Relaxed structures: Ba3SrTa2O9

In Ba3SrTa2O9, every Sr atom was replaced by Ca or Pb. Each began in the structure of Ba3SrTa2O9, and the atoms and the lattice relaxed within its symmetry.

Ba3SrTa2O9 (P-3m1), relaxed in MN15 (VASP):
{"group": "P-3m1", "cell": {"a": 5.942, "c": 7.516}, "sites": [["Ba", "1a", 0, 0, 0], ["Ba", "2d", "1/3", "2/3", 0.3164], ["O", "3e", 0, 0.5, 0], ["O", "6i", 0.1786, 0.3572, 0.6996], ["Sr", "1b", 0, 0, 0.5], ["Ta", "2d", "1/3", "2/3", 0.8365]]}

Ba3CaTa2O9 (P-3m1), relaxed in OFR2 (VASP):
{"group": "P-3m1", "cell": {"a": 5.883, "c": 7.27}, "sites": [["Ba", "1a", 0, 0, 0], ["Ba", "2d", "1/3", "2/3", 0.3329], ["Ca", "1b", 0, 0, 0.5], ["O", "3e", 0, 0.5, 0], ["O", "6i", 0.1762, 0.3523, 0.6862], ["Ta", "2d", "1/3", "2/3", 0.8319]]}

Ba3PbTa2O9 (P-3m1), unstable to distortion according to a learned potential, relaxed in HSE06 (our DFT code):
{"group": "P-3m1", "cell": {"a": 5.921, "c": 7.846}, "sites": [["Ba", "1a", 0, 0, 0], ["Ba", "2d", "1/3", "2/3", 0.2899], ["O", "3e", 0, 0.5, 0], ["O", "6i", 0.1759, 0.3518, 0.712], ["Pb", "1b", 0, 0, 0.5], ["Ta", "2d", "1/3", "2/3", 0.8377]]}

Ba3PbTa2O9 (P-3m1), unstable to distortion according to a learned potential, relaxed in PBEsol (our DFT code):
{"group": "P-3m1", "cell": {"a": 5.879, "c": 7.858}, "sites": [["Ba", "1a", 0, 0, 0], ["Ba", "2d", "1/3", "2/3", 0.2876], ["O", "3e", 0, 0.5, 0], ["O", "6i", 0.1739, 0.3478, 0.7132], ["Pb", "1b", 0, 0, 0.5], ["Ta", "2d", "1/3", "2/3", 0.8382]]}

Ba3PbTa2O9 (P-3m1), unstable to distortion according to a learned potential, relaxed in r2SCAN (our DFT code):
{"group": "P-3m1", "cell": {"a": 5.935, "c": 7.794}, "sites": [["Ba", "1a", 0, 0, 0], ["Ba", "2d", "1/3", "2/3", 0.2983], ["O", "3e", 0, 0.5, 0], ["O", "6i", 0.1763, 0.3525, 0.7101], ["Pb", "1b", 0, 0, 0.5], ["Ta", "2d", "1/3", "2/3", 0.8385]]}

Ba3PbTa2O9 (P-3m1), unstable to distortion according to a learned potential, relaxed in OFR2 (VASP):
{"group": "P-3m1", "cell": {"a": 5.895, "c": 7.814}, "sites": [["Ba", "1a", 0, 0, 0], ["Ba", "2d", "1/3", "2/3", 0.2936], ["O", "3e", 0, 0.5, 0], ["O", "6i", 0.1742, 0.3483, 0.7113], ["Pb", "1b", 0, 0, 0.5], ["Ta", "2d", "1/3", "2/3", 0.8385]]}

Ba3PbTa2O9 (P-3m1), unstable to distortion according to a learned potential, relaxed in MN15 (VASP):
{"group": "P-3m1", "cell": {"a": 5.914, "c": 7.707}, "sites": [["Ba", "1a", 0, 0, 0], ["Ba", "2d", "1/3", "2/3", 0.307], ["O", "3e", 0, 0.5, 0], ["O", "6i", 0.1768, 0.3536, 0.7086], ["Pb", "1b", 0, 0, 0.5], ["Ta", "2d", "1/3", "2/3", 0.8397]]}
